Relaxed structures: MnAu2

In MnAu2, one Mn atom in 8 was replaced by Zn or Mo. All runs used one cell of 24 atoms, in which the atoms and the lattice relaxed.

MnAu2 (Pnma), spin-polarized, relaxed in PBEsol:
{"group": "Pnma", "cell": {"a": 5.666, "b": 3.983, "c": 8.518}, "sites": [["Au", "4c", 0.1128, 0.75, 0.7574], ["Au", "4c", 0.1413, 0.75, 0.4218], ["Mn", "4c", 0.1332, 0.75, 0.0833]]}

Zn substituting for Mn in MnAu2 (Pnma), 1 in 8, spin-polarized, relaxed in PBEsol:
24
Lattice="5.6758 3.9849 0.0164 -5.6758 3.9849 -0.0164 0.0243 3.9849 8.5069" pbc="T T T"
Au -3.627 2.99 0.647
Mn -0.746 2.981 0.716
Au 2.049 2.987 0.664
Mn -0.746 6.981 0.716
Au -5.039 4.981 2.049
Au 0.635 4.981 2.062
Au -2.198 4.981 2.198
Au 3.469 4.981 2.199
Mn -3.62 6.96 3.511
Mn 2.056 6.987 3.528
Au -0.817 2.977 3.599
Au -0.817 6.986 3.599
Au 0.801 4.981 4.911
Au 0.822 8.966 4.933
Mn -2.067 4.981 4.963
Zn 3.612 4.981 4.987
Au -3.443 6.991 6.29
Au 2.233 6.956 6.306
Au -0.601 6.972 6.454
Au 5.075 6.975 6.47
Mn 0.791 4.981 7.794
Mn 0.798 8.966 7.794
Au 3.663 8.966 7.839
Au -1.99 8.966 7.854

Mo substituting for Mn in MnAu2 (Pnma), 1 in 8, spin-polarized, relaxed in PBEsol:
24
Lattice="5.7149 3.9422 -0.05 -5.7149 3.9422 0.05 -0.0741 3.9422 8.5495" pbc="T T T"
Au -3.685 2.951 0.712
Mn -0.764 2.964 0.707
Au 2.03 2.962 0.662
Mn -0.764 6.891 0.707
Au -5.049 4.928 2.127
Au 0.637 4.928 2.077
Au 3.54 4.928 2.099
Au -2.239 4.928 2.22
Au -0.78 2.97 3.584
Mn 2.159 6.794 3.619
Au -0.78 6.885 3.584
Mn -3.556 7.004 3.669
Mo 3.5 4.928 4.858
Au 0.759 8.87 4.912
Mn -2.168 4.928 4.982
Au 0.703 4.928 4.985
Au -3.588 6.877 6.411
Au 2.127 6.921 6.361
Au 4.988 6.888 6.424
Au -0.727 6.909 6.474
Mn 0.672 4.928 7.846
Mn 0.656 8.87 7.847
Au 3.589 8.87 7.837
Au -2.149 8.87 7.889
